Relaxed structures from a DFT study of B on Al's site in Al2O3 (R-3c)

They can include metastable forms and reference structures, such as a clean host or a free molecule. Learned potentials proposed many of the starting structures, and made any amorphous part.

A periodic cell (Al31BO48), relaxed in r2SCAN:
80
Lattice="-4.7595 -8.2436 0 -9.5189 0 0 -4.7595 -2.7479 -8.6638" pbc="T T T"
Al -14.278 -8.244 -8.401
Al -9.545 -8.236 -8.45
Al -11.879 -4.102 -8.45
Al -7.131 -4.148 -8.449
O -8.756 -9.796 -7.623
O -13.292 -9.639 -7.584
O -15.978 -8.399 -7.584
O -11.17 -8.359 -7.586
O -8.799 -6.778 -7.582
O -13.563 -6.692 -7.584
O -10.988 -5.478 -7.582
O -6.213 -5.494 -7.585
O -8.769 -4.232 -7.582
O -13.625 -4.004 -7.623
O -6.175 -2.685 -7.623
O -11.174 -2.634 -7.585
B -4.759 -2.747 -7.541
Al -11.913 -6.854 -6.732
Al -7.146 -6.891 -6.731
Al -9.498 -2.744 -6.732
Al -16.696 -9.699 -6.205
Al -11.808 -9.61 -6.205
Al -9.518 -5.496 -6.245
Al -14.329 -5.424 -6.204
O -14.991 -9.733 -5.431
O -7.887 -8.157 -5.442
O -12.633 -8.116 -5.432
O -15.212 -6.883 -5.431
O -10.451 -6.852 -5.41
O -12.639 -5.58 -5.441
O -7.878 -5.625 -5.41
O -10.228 -4.011 -5.41
O -8.03 -2.752 -5.442
O -10.288 -9.66 -5.31
O -5.527 -4.081 -5.308
O -12.74 -2.748 -5.309
Al -14.278 -8.245 -4.606
Al -9.526 -8.242 -4.556
Al -11.893 -4.118 -4.556
Al -7.138 -4.129 -4.555
Al -4.759 -2.749 -4.258
Al -11.902 -6.865 -4.094
Al -7.142 -6.874 -4.094
Al -9.513 -2.748 -4.095
O -6.218 -8.258 -3.269
O -13.562 -6.973 -3.269
O -8.777 -1.257 -3.269
O -10.984 -8.201 -3.208
O -8.781 -6.978 -3.241
O -11.171 -5.393 -3.241
O -6.443 -5.412 -3.208
O -8.604 -4.116 -3.241
O -3.831 -4.122 -3.226
O -11.129 -2.874 -3.208
O -6.414 -2.865 -3.227
O -4.033 -1.257 -3.227
Al -9.519 -5.496 -2.406
Al -4.771 -5.481 -2.438
Al -7.12 -1.37 -2.439
Al -2.387 -1.392 -2.438
Al -14.278 -8.244 -1.976
Al -9.499 -8.257 -1.93
Al -11.92 -4.132 -1.929
Al -7.137 -4.098 -1.929
O -7.84 -8.351 -1.056
O -12.626 -8.342 -1.103
O -10.212 -6.767 -1.068
O -5.5 -6.765 -1.103
O -12.83 -5.523 -1.056
O -8.072 -5.461 -1.067
O -10.272 -4.261 -1.068
O -5.494 -4.234 -1.073
O -7.885 -2.614 -1.056
O -3.106 -2.642 -1.073
O -10.429 -1.381 -1.103
O -5.678 -1.369 -1.073
Al -11.857 -6.882 -0.275
Al -7.149 -6.829 -0.275
Al -9.55 -2.777 -0.275
Al -4.759 -2.748 -0.243

A periodic cell (Al31BO48, charge +2), relaxed in r2SCAN:
80
Lattice="-4.7595 -8.2436 0 -9.5189 0 0 -4.7595 -2.7479 -8.6638" pbc="T T T"
Al -9.55 -8.17 -8.465
Al -11.753 -4.074 -8.493
Al -14.268 -8.262 -8.415
Al -7.079 -4.091 -8.427
O -13.321 -9.642 -7.593
O -8.726 -9.554 -7.551
O -15.949 -8.343 -7.611
O -11.194 -8.324 -7.606
O -13.569 -6.655 -7.589
O -8.769 -6.73 -7.6
O -10.978 -5.451 -7.577
O -6.124 -5.41 -7.552
O -8.741 -4.217 -7.594
O -11.158 -2.593 -7.608
O -6.215 -2.577 -7.578
B -4.927 -2.234 -6.946
Al -11.916 -6.845 -6.758
O -13.505 -3.474 -6.776
Al -7.132 -6.848 -6.732
Al -9.499 -2.767 -6.739
Al -16.618 -9.583 -6.319
Al -11.923 -9.616 -6.265
Al -9.511 -5.519 -6.261
Al -14.355 -5.461 -6.103
O -10.15 -9.843 -5.597
O -12.777 -2.936 -5.59
O -15.019 -9.75 -5.433
O -12.641 -8.152 -5.43
O -7.863 -8.177 -5.437
O -15.222 -6.914 -5.408
O -10.445 -6.907 -5.442
O -7.885 -5.65 -5.405
O -12.638 -5.623 -5.434
O -10.227 -4.036 -5.425
O -8.052 -2.755 -5.42
O -5.576 -4.155 -5.17
Al -14.289 -8.272 -4.569
Al -9.498 -8.283 -4.612
Al -11.831 -4.243 -4.539
Al -7.213 -4.168 -4.523
Al -11.901 -6.93 -4.11
Al -7.141 -6.901 -4.071
Al -4.852 -2.865 -4.103
Al -9.525 -2.755 -4.103
O -10.971 -8.307 -3.302
O -13.551 -7.008 -3.255
O -8.795 -7.033 -3.256
O -11.172 -5.447 -3.257
O -3.822 -4.152 -3.256
O -11.195 -2.888 -3.305
O -4.035 -1.345 -3.338
O -6.22 -8.284 -3.246
O -6.481 -5.438 -3.162
O -8.633 -4.123 -3.224
O -6.462 -2.861 -3.208
O -8.805 -1.28 -3.243
Al -9.524 -5.537 -2.421
Al -4.787 -5.521 -2.436
Al -7.159 -1.376 -2.431
Al -2.395 -1.41 -2.442
Al -9.494 -8.261 -1.955
Al -14.289 -8.249 -1.924
Al -11.937 -4.15 -1.943
Al -7.147 -4.115 -1.896
O -7.83 -8.363 -1.085
O -10.236 -6.789 -1.103
O -5.486 -6.752 -1.093
O -12.841 -5.505 -1.086
O -8.095 -5.469 -1.06
O -10.298 -4.295 -1.11
O -5.484 -4.201 -1.087
O -3.065 -2.636 -1.096
O -5.645 -1.375 -1.111
O -12.639 -8.364 -1.037
O -7.892 -2.592 -0.998
O -10.388 -1.389 -1.043
Al -11.885 -6.848 -0.304
Al -7.133 -6.829 -0.287
Al -9.585 -2.871 -0.337
Al -4.703 -2.731 -0.255

A periodic cell (Al31BO48, charge +4), relaxed in r2SCAN:
80
Lattice="-4.7595 -8.2436 0 -9.5189 0 0 -4.7595 -2.7479 -8.6638" pbc="T T T"
Al -9.649 -8.054 -8.56
Al -7.132 -4.233 -8.482
Al -14.263 -8.227 -8.445
Al -11.875 -4.087 -8.432
O -13.332 -9.613 -7.599
O -15.998 -8.404 -7.614
O -11.173 -8.328 -7.578
O -13.538 -6.754 -7.59
O -8.811 -6.758 -7.607
O -10.955 -5.451 -7.6
O -6.188 -5.519 -7.577
O -8.749 -4.218 -7.601
O -11.238 -2.566 -7.572
O -6.327 -2.576 -7.54
O -13.478 -4.218 -7.441
O -9.852 -10.439 -7.063
Al -7.177 -6.89 -6.765
Al -9.488 -2.761 -6.752
Al -11.866 -6.81 -6.746
B -4.383 -3.369 -6.377
Al -9.504 -5.475 -6.263
Al -16.5 -9.611 -6.186
Al -12.007 -9.499 -6.222
Al -14.287 -5.667 -6.249
O -7.907 -8.21 -5.511
O -5.349 -4.018 -5.475
O -12.88 -2.763 -5.515
O -8.004 -2.738 -5.463
O -14.93 -9.732 -5.394
O -12.653 -8.066 -5.399
O -15.23 -6.938 -5.414
O -10.432 -6.836 -5.424
O -12.624 -5.597 -5.417
O -7.841 -5.618 -5.44
O -10.236 -3.985 -5.437
O -10.344 -9.64 -5.317
Al -9.466 -8.141 -4.57
Al -7.133 -4.116 -4.6
Al -14.264 -8.238 -4.513
Al -11.843 -4.162 -4.541
Al -11.902 -6.853 -4.101
Al -7.097 -6.841 -4.085
Al -9.494 -2.736 -4.081
Al -4.74 -2.718 -3.994
O -10.963 -8.256 -3.293
O -8.744 -6.973 -3.269
O -6.376 -5.345 -3.295
O -8.576 -4.101 -3.273
O -3.806 -4.108 -3.26
O -11.161 -2.851 -3.278
O -6.401 -2.831 -3.286
O -3.991 -1.238 -3.261
O -6.203 -8.226 -3.229
O -13.538 -6.968 -3.229
O -11.162 -5.392 -3.236
O -8.775 -1.246 -3.229
Al -4.748 -5.478 -2.463
Al -9.489 -5.478 -2.443
Al -7.136 -1.361 -2.405
Al -2.337 -1.372 -2.426
Al -7.152 -4.071 -1.959
Al -14.27 -8.21 -1.892
Al -9.443 -8.247 -1.935
Al -11.892 -4.124 -1.918
O -5.495 -4.154 -1.152
O -10.163 -6.757 -1.13
O -8.05 -5.442 -1.115
O -10.251 -4.246 -1.087
O -7.864 -2.588 -1.062
O -3.102 -2.635 -1.107
O -5.675 -1.317 -1.098
O -7.807 -8.35 -1.045
O -12.637 -8.298 -1.025
O -5.48 -6.72 -1.024
O -12.844 -5.512 -1.029
O -10.407 -1.361 -1.031
Al -11.756 -6.844 -0.385
Al -7.173 -6.789 -0.31
Al -9.514 -2.784 -0.27
Al -4.765 -2.682 -0.266

A periodic cell (Al31BO48, charge -2), relaxed in r2SCAN:
80
Lattice="-4.7595 -8.2436 0 -9.5189 0 0 -4.7595 -2.7479 -8.6638" pbc="T T T"
Al -9.542 -8.233 -8.453
Al -11.876 -4.107 -8.453
Al -7.136 -4.148 -8.452
Al -14.278 -8.244 -8.399
B -4.759 -2.749 -8.106
O -8.668 -9.721 -7.642
O -13.319 -9.627 -7.58
O -15.955 -8.382 -7.581
O -11.17 -8.342 -7.569
O -8.793 -6.773 -7.569
O -13.56 -6.72 -7.58
O -10.988 -5.485 -7.57
O -6.227 -5.503 -7.569
O -8.774 -4.228 -7.569
O -13.603 -4.119 -7.643
O -11.158 -2.641 -7.569
O -6.284 -2.646 -7.642
Al -11.922 -6.867 -6.708
Al -7.129 -6.893 -6.708
Al -9.504 -2.729 -6.708
Al -9.519 -5.496 -6.251
Al -16.755 -9.711 -6.233
Al -11.77 -9.654 -6.233
Al -14.311 -5.366 -6.233
O -15.008 -9.731 -5.407
O -12.628 -8.134 -5.407
O -7.882 -8.146 -5.428
O -15.2 -6.87 -5.407
O -10.445 -6.847 -5.405
O -12.631 -5.59 -5.428
O -7.886 -5.624 -5.405
O -10.226 -4.019 -5.405
O -8.043 -2.754 -5.428
O -10.28 -9.648 -5.299
O -5.544 -4.08 -5.299
O -12.734 -2.762 -5.299
Al -9.522 -8.236 -4.553
Al -11.89 -4.124 -4.552
Al -7.145 -4.129 -4.552
Al -14.278 -8.244 -4.482
Al -4.76 -2.749 -4.286
Al -11.91 -6.876 -4.081
Al -7.127 -6.877 -4.081
Al -9.519 -2.734 -4.081
O -10.946 -8.205 -3.235
O -6.236 -8.248 -3.244
O -13.543 -6.962 -3.244
O -8.775 -6.969 -3.237
O -11.166 -5.401 -3.237
O -6.458 -5.376 -3.235
O -8.614 -4.116 -3.237
O -3.839 -4.132 -3.236
O -11.151 -2.904 -3.235
O -6.418 -2.852 -3.235
O -8.776 -1.276 -3.243
O -4.02 -1.258 -3.236
Al -4.784 -5.488 -2.453
Al -7.119 -1.356 -2.452
Al -2.373 -1.4 -2.453
Al -9.518 -5.496 -2.39
Al -9.502 -8.265 -1.926
Al -11.925 -4.126 -1.926
Al -7.129 -4.097 -1.926
Al -14.278 -8.244 -1.536
O -12.415 -8.342 -1.176
O -5.607 -6.582 -1.176
O -10.534 -1.565 -1.175
O -7.854 -8.355 -1.069
O -10.205 -6.762 -1.063
O -12.826 -5.509 -1.069
O -8.079 -5.457 -1.062
O -10.272 -4.27 -1.063
O -5.495 -4.187 -1.071
O -3.147 -2.668 -1.07
O -7.876 -2.626 -1.069
O -5.635 -1.393 -1.071
Al -11.863 -6.869 -0.249
Al -7.157 -6.84 -0.25
Al -9.536 -2.779 -0.25
Al -4.759 -2.749 -0.232

A periodic cell (Al31BO48, charge -1, atomic moments summing to 0.6 μB), relaxed in r2SCAN:
80
Lattice="-4.7595 -8.2436 0 -9.5189 0 0 -4.7595 -2.7479 -8.6638" pbc="T T T"
Al -14.278 -8.244 -8.395
Al -9.536 -8.235 -8.444
Al -11.881 -4.111 -8.445
Al -7.138 -4.141 -8.444
B -4.759 -2.747 -7.919
O -8.698 -9.755 -7.644
O -13.308 -9.634 -7.58
O -15.966 -8.388 -7.58
O -11.168 -8.35 -7.579
O -8.793 -6.774 -7.573
O -13.56 -6.708 -7.579
O -10.988 -5.485 -7.573
O -6.222 -5.497 -7.579
O -8.775 -4.228 -7.573
O -13.618 -4.075 -7.645
O -6.239 -2.656 -7.644
O -11.166 -2.64 -7.579
Al -11.917 -6.865 -6.718
Al -7.133 -6.889 -6.718
Al -9.505 -2.734 -6.718
Al -16.739 -9.709 -6.223
Al -11.78 -9.642 -6.223
Al -9.519 -5.496 -6.245
Al -14.316 -5.382 -6.223
O -15.006 -9.73 -5.418
O -7.88 -8.15 -5.429
O -12.628 -8.131 -5.419
O -15.202 -6.872 -5.418
O -10.448 -6.85 -5.404
O -12.636 -5.589 -5.428
O -7.881 -5.624 -5.404
O -10.227 -4.015 -5.404
O -8.04 -2.75 -5.428
O -10.28 -9.65 -5.303
O -5.54 -4.078 -5.302
O -12.737 -2.76 -5.303
Al -14.278 -8.244 -4.556
Al -9.523 -8.237 -4.551
Al -11.89 -4.123 -4.551
Al -7.144 -4.129 -4.551
Al -4.76 -2.749 -4.279
Al -11.907 -6.871 -4.085
Al -7.133 -6.877 -4.085
Al -9.516 -2.74 -4.085
O -6.217 -8.251 -3.243
O -10.969 -8.201 -3.214
O -13.555 -6.977 -3.243
O -8.779 -6.974 -3.236
O -11.168 -5.397 -3.236
O -6.45 -5.399 -3.213
O -8.609 -4.117 -3.236
O -3.833 -4.125 -3.229
O -11.137 -2.886 -3.213
O -6.415 -2.862 -3.23
O -8.783 -1.259 -3.243
O -4.03 -1.258 -3.23
Al -9.518 -5.496 -2.394
Al -4.776 -5.479 -2.441
Al -7.116 -1.369 -2.441
Al -2.386 -1.397 -2.441
Al -9.504 -8.259 -1.925
Al -11.919 -4.127 -1.925
Al -7.133 -4.102 -1.925
Al -14.278 -8.244 -1.825
O -7.853 -8.353 -1.067
O -12.537 -8.346 -1.136
O -10.214 -6.764 -1.063
O -5.542 -6.685 -1.137
O -12.826 -5.511 -1.067
O -8.073 -5.464 -1.062
O -10.269 -4.26 -1.063
O -5.492 -4.215 -1.069
O -7.877 -2.625 -1.066
O -3.122 -2.649 -1.069
O -10.477 -1.457 -1.136
O -5.663 -1.38 -1.069
Al -11.867 -6.872 -0.256
Al -7.152 -6.842 -0.256
Al -9.537 -2.774 -0.256
Al -4.759 -2.748 -0.236

A periodic cell (Al31BO48, charge +1, atomic moments summing to 0.9 μB), relaxed in r2SCAN:
80
Lattice="-4.7595 -8.2436 0 -9.5189 0 0 -4.7595 -2.7479 -8.6638" pbc="T T T"
Al -14.282 -8.243 -8.395
Al -9.545 -8.231 -8.436
Al -11.879 -4.105 -8.434
Al -7.137 -4.145 -8.435
O -8.763 -9.797 -7.597
O -13.296 -9.637 -7.582
O -15.981 -8.396 -7.581
O -11.168 -8.368 -7.574
O -8.8 -6.775 -7.573
O -13.562 -6.693 -7.58
O -10.988 -5.479 -7.574
O -6.208 -5.486 -7.572
O -8.773 -4.23 -7.572
O -13.625 -4.005 -7.594
O -6.172 -2.696 -7.583
O -11.184 -2.632 -7.573
B -4.761 -2.751 -7.541
Al -11.905 -6.857 -6.731
Al -7.15 -6.883 -6.734
Al -9.504 -2.744 -6.731
Al -16.69 -9.683 -6.219
Al -11.826 -9.611 -6.217
Al -9.522 -5.493 -6.241
Al -14.315 -5.449 -6.226
O -14.996 -9.733 -5.428
O -7.891 -8.161 -5.438
O -12.631 -8.115 -5.427
O -15.214 -6.88 -5.429
O -10.452 -6.857 -5.406
O -12.641 -5.575 -5.437
O -7.876 -5.619 -5.405
O -10.234 -4.007 -5.402
O -8.03 -2.75 -5.438
O -10.306 -9.677 -5.268
O -5.507 -4.099 -5.258
O -12.752 -2.73 -5.271
Al -14.278 -8.244 -4.597
Al -9.514 -8.223 -4.541
Al -11.884 -4.137 -4.538
Al -7.177 -4.121 -4.54
Al -4.758 -2.742 -4.156
Al -11.906 -6.868 -4.089
Al -7.137 -6.879 -4.095
Al -9.519 -2.738 -4.091
O -6.219 -8.255 -3.263
O -13.561 -6.971 -3.262
O -8.779 -1.254 -3.262
O -10.981 -8.21 -3.212
O -8.774 -6.975 -3.235
O -11.176 -5.395 -3.234
O -6.429 -5.398 -3.223
O -8.607 -4.107 -3.234
O -3.831 -4.123 -3.21
O -11.144 -2.866 -3.213
O -6.418 -2.861 -3.212
O -4.029 -1.253 -3.212
Al -9.52 -5.494 -2.404
Al -4.767 -5.488 -2.417
Al -7.129 -1.363 -2.419
Al -2.379 -1.382 -2.416
Al -14.28 -8.241 -1.972
Al -9.496 -8.255 -1.911
Al -11.924 -4.132 -1.908
Al -7.139 -4.086 -1.909
O -12.628 -8.339 -1.095
O -10.212 -6.765 -1.067
O -5.505 -6.763 -1.097
O -8.072 -5.455 -1.071
O -10.275 -4.258 -1.067
O -5.495 -4.233 -1.067
O -3.105 -2.638 -1.064
O -10.43 -1.377 -1.093
O -5.68 -1.366 -1.067
O -7.837 -8.349 -1.045
O -12.834 -5.523 -1.044
O -7.888 -2.606 -1.044
Al -11.853 -6.881 -0.277
Al -7.157 -6.818 -0.279
Al -9.555 -2.78 -0.281
Al -4.761 -2.745 -0.235

A periodic cell (Al31BO48, charge +3, atomic moments summing to 0.9 μB), relaxed in r2SCAN:
80
Lattice="-4.7595 -8.2436 0 -9.5189 0 0 -4.7595 -2.7479 -8.6638" pbc="T T T"
Al -9.651 -8.074 -8.556
Al -7.117 -4.189 -8.47
Al -14.262 -8.234 -8.436
Al -11.877 -4.101 -8.423
O -13.333 -9.615 -7.596
O -16.011 -8.405 -7.607
O -11.168 -8.32 -7.579
O -13.542 -6.774 -7.583
O -8.807 -6.768 -7.607
O -10.952 -5.466 -7.591
O -6.191 -5.512 -7.579
O -8.748 -4.216 -7.595
O -11.236 -2.57 -7.574
O -6.372 -2.55 -7.549
O -13.46 -4.279 -7.435
O -9.775 -10.453 -7.23
Al -7.174 -6.882 -6.764
Al -11.872 -6.83 -6.731
Al -9.483 -2.753 -6.744
B -4.405 -3.334 -6.452
Al -14.273 -5.646 -6.253
Al -9.509 -5.479 -6.262
Al -16.511 -9.613 -6.183
Al -11.937 -9.545 -6.222
O -7.902 -8.201 -5.496
O -5.364 -3.987 -5.51
O -12.886 -2.761 -5.546
O -14.938 -9.728 -5.394
O -12.63 -8.095 -5.399
O -15.22 -6.928 -5.419
O -10.43 -6.835 -5.411
O -12.624 -5.613 -5.397
O -7.844 -5.616 -5.44
O -10.242 -3.988 -5.436
O -8.024 -2.742 -5.44
O -10.345 -9.629 -5.25
Al -9.481 -8.152 -4.555
Al -7.134 -4.113 -4.603
Al -14.25 -8.238 -4.523
Al -11.858 -4.155 -4.549
Al -11.893 -6.859 -4.087
Al -7.102 -6.848 -4.092
Al -9.492 -2.736 -4.082
Al -4.758 -2.697 -4.036
O -8.744 -6.965 -3.265
O -6.378 -5.344 -3.307
O -8.581 -4.104 -3.266
O -3.817 -4.097 -3.273
O -11.167 -2.844 -3.281
O -6.408 -2.836 -3.276
O -3.991 -1.24 -3.253
O -10.962 -8.224 -3.238
O -6.202 -8.227 -3.237
O -13.539 -6.966 -3.229
O -11.167 -5.38 -3.228
O -8.775 -1.244 -3.225
Al -4.753 -5.473 -2.466
Al -9.49 -5.476 -2.434
Al -7.132 -1.351 -2.405
Al -2.343 -1.365 -2.419
Al -7.149 -4.073 -1.956
Al -14.272 -8.214 -1.894
Al -9.46 -8.246 -1.936
Al -11.891 -4.116 -1.92
O -7.822 -8.35 -1.058
O -10.16 -6.75 -1.113
O -5.491 -6.714 -1.053
O -8.045 -5.449 -1.109
O -10.25 -4.241 -1.08
O -5.489 -4.158 -1.149
O -7.864 -2.596 -1.063
O -3.095 -2.632 -1.096
O -5.677 -1.326 -1.085
O -12.646 -8.303 -1.012
O -12.843 -5.515 -1.032
O -10.409 -1.361 -1.038
Al -11.759 -6.853 -0.38
Al -7.17 -6.806 -0.292
Al -9.513 -2.777 -0.258
Al -4.755 -2.687 -0.259

A periodic cell (Al75BO114), relaxed in r2SCAN:
190
Lattice="7.1392 9.6176 4.3319 11.8987 -1.3739 -4.3319 -4.7595 10.9915 -4.3319" pbc="T T T"
O 7.799 8.363 -7.636
B 7.142 9.617 -7.555
O 5.728 9.676 -7.635
O 7.901 10.812 -7.636
Al 7.095 6.942 -6.199
Al 9.483 10.913 -6.199
Al 4.851 10.995 -6.2
O 8.783 4.249 -5.424
O 6.213 5.49 -5.418
O 10.971 5.501 -5.417
O 4.026 6.748 -5.407
O 8.785 6.783 -5.438
O 1.663 8.359 -5.417
O 11.186 8.353 -5.407
O 3.867 9.612 -5.438
O 1.673 10.881 -5.424
O 11.181 10.876 -5.419
O 4.033 12.485 -5.419
O 8.776 12.457 -5.438
O 10.972 13.722 -5.424
O 6.216 13.751 -5.407
O 8.792 14.991 -5.417
O 6.376 8.283 -5.308
O 8.682 9.62 -5.308
O 6.371 10.949 -5.307
Al 7.136 4.124 -4.574
Al 11.893 4.127 -4.572
Al 0.013 8.248 -4.572
Al 2.389 12.369 -4.575
Al 11.903 12.358 -4.575
Al 9.522 16.476 -4.572
Al 4.769 8.238 -4.547
Al 9.524 8.252 -4.546
Al 7.135 12.363 -4.547
Al 7.143 9.617 -4.255
Al 11.874 1.384 -4.119
Al 4.757 5.494 -4.084
Al 9.515 5.501 -4.093
Al -2.353 9.636 -4.119
Al 2.391 9.62 -4.093
Al 11.906 9.614 -4.083
Al 4.764 13.744 -4.083
Al 9.521 13.73 -4.093
Al 11.906 17.831 -4.119
O 8.139 -0.034 -3.263
O 10.257 1.246 -3.257
O 12.618 2.832 -3.251
O 7.877 2.855 -3.251
O 10.44 4.116 -3.254
O 7.867 5.384 -3.253
O -1.471 8.267 -3.251
O 0.73 9.512 -3.254
O -1.664 11.105 -3.258
O 3.115 11.106 -3.254
O 0.919 12.362 -3.25
O 10.446 12.361 -3.253
O -1.714 13.579 -3.263
O 12.631 13.635 -3.25
O 10.258 15.223 -3.254
O 15.002 15.306 -3.263
O 12.835 16.5 -3.258
O 10.28 17.752 -3.251
O 5.683 4.116 -3.247
O 3.103 5.377 -3.242
O 12.63 5.372 -3.244
O 0.723 6.987 -3.244
O 5.462 6.951 -3.203
O 10.259 6.969 -3.248
O 3.291 8.242 -3.248
O 8.076 8.241 -3.23
O 12.835 8.239 -3.241
O 5.484 9.497 -3.23
O 10.292 9.496 -3.203
O 7.867 11.115 -3.229
O 12.637 11.105 -3.248
O 5.673 12.405 -3.203
O 3.107 13.632 -3.248
O 7.877 13.641 -3.248
O 5.49 15.236 -3.242
O 8.075 16.492 -3.244
Al 4.77 2.745 -2.408
Al 9.522 2.743 -2.396
Al 14.265 2.718 -2.404
Al -2.394 6.898 -2.404
Al 2.38 6.869 -2.402
Al 7.139 6.885 -2.42
Al 11.904 6.867 -2.403
Al 0 10.993 -2.397
Al 4.778 10.986 -2.421
Al 9.51 10.981 -2.42
Al 14.281 10.999 -2.408
Al 2.377 15.108 -2.408
Al 7.143 15.116 -2.402
Al 11.905 15.115 -2.397
Al 9.556 19.236 -2.404
Al 4.786 -0.009 -1.939
Al 2.376 4.116 -1.922
Al 7.143 4.125 -1.924
Al 11.897 4.117 -1.919
Al 0.002 8.249 -1.919
Al 4.764 8.248 -1.926
Al 9.517 8.242 -1.926
Al 14.29 8.24 -1.922
Al 2.385 12.362 -1.924
Al 7.146 12.361 -1.926
Al 11.898 12.365 -1.924
Al 16.656 12.39 -1.939
Al -0.016 16.47 -1.939
Al 4.762 16.496 -1.922
Al 9.528 16.485 -1.919
O 4.05 1.475 -1.092
O 1.445 2.726 -1.065
O 6.219 2.748 -1.083
O -0.733 4.012 -1.089
O 4.023 3.997 -1.073
O 8.791 4.016 -1.08
O 1.644 5.599 -1.079
O 6.414 5.598 -1.076
O 11.178 5.606 -1.076
O 15.935 5.6 -1.09
O 3.83 6.868 -1.073
O 8.603 6.864 -1.075
O 13.371 6.865 -1.08
O 1.65 8.127 -1.076
O 6.411 8.124 -1.074
O 11.18 8.123 -1.073
O 15.959 8.129 -1.065
O 4.027 9.728 -1.075
O 8.801 9.73 -1.074
O 13.569 9.726 -1.074
O 1.467 10.99 -1.079
O 6.215 10.997 -1.074
O 10.987 10.996 -1.076
O 15.739 11.01 -1.092
O 4.025 12.258 -1.075
O 8.796 12.259 -1.075
O 13.552 12.252 -1.083
O 11.169 13.846 -1.079
O 1.655 13.851 -1.083
O 6.418 13.861 -1.073
O 3.835 15.129 -1.073
O 8.598 15.118 -1.076
O 1.638 16.366 -1.092
O 6.412 16.388 -1.08
O 4.023 17.996 -1.065
O 6.225 19.24 -1.09
Al 2.418 1.363 -0.275
Al 7.142 9.617 -0.274
Al 16.653 9.653 -0.275
Al 2.356 17.836 -0.275
Al 4.76 5.49 -0.248
Al 9.524 5.496 -0.238
Al 2.383 9.615 -0.238
Al 11.908 9.617 -0.249
Al 4.76 13.744 -0.249
Al 9.52 13.74 -0.238
Al 4.751 2.737 0.245
Al 2.381 6.862 0.243
Al 7.141 6.863 0.229
Al 11.909 6.871 0.243
Al 4.758 10.995 0.228
Al 9.528 10.993 0.229
Al 14.296 10.987 0.245
Al 2.379 15.128 0.245
Al 7.137 15.118 0.243
O 5.477 4.219 1.085
O 3.293 5.476 1.083
O 8.061 5.501 1.096
O 5.487 6.745 1.078
O 10.253 6.762 1.091
O 3.114 8.35 1.091
O 7.875 8.354 1.072
O 12.653 8.354 1.083
O 5.683 9.614 1.072
O 10.458 9.62 1.078
O 3.119 10.88 1.096
O 7.87 10.883 1.072
O 12.65 10.874 1.085
O 5.482 12.487 1.078
O 10.248 12.47 1.096
O 8.059 13.739 1.091
O 3.3 13.759 1.085
O 5.481 15.021 1.083
Al 4.767 8.234 1.904
Al 9.528 8.252 1.904
Al 7.131 12.365 1.904
Al 7.142 9.617 2.346
O 6.23 8.23 3.215
O 8.8 9.52 3.215
O 6.398 11.101 3.215
